Relaxed structures: CuZn2InSe4

In CuZn2InSe4 at 0.5 GPa, every Cu atom was replaced by Li or Ag. Each began in the structure of CuZn2InSe4, and the atoms and the lattice relaxed at 0.5 GPa within its symmetry.

LiZn2InSe4 (I-42m), at 0.5 GPa, relaxed in PBE:
{"group": "I-42m", "cell": {"a": 5.816, "c": 11.729}, "sites": [["In", "2b", 0, 0, 0.5], ["Li", "2a", 0, 0, 0], ["Se", "8i", 0.2417, 0.2417, 0.1308], ["Zn", "4d", 0, 0.5, 0.25]]}

AgZn2InSe4 (I-42m), at 0.5 GPa, relaxed in PBE:
{"group": "I-42m", "cell": {"a": 5.911, "c": 11.844}, "sites": [["Ag", "2a", 0, 0, 0], ["In", "2b", 0, 0, 0.5], ["Se", "8i", 0.2493, 0.2493, 0.6348], ["Zn", "4d", 0, 0.5, 0.25]]}
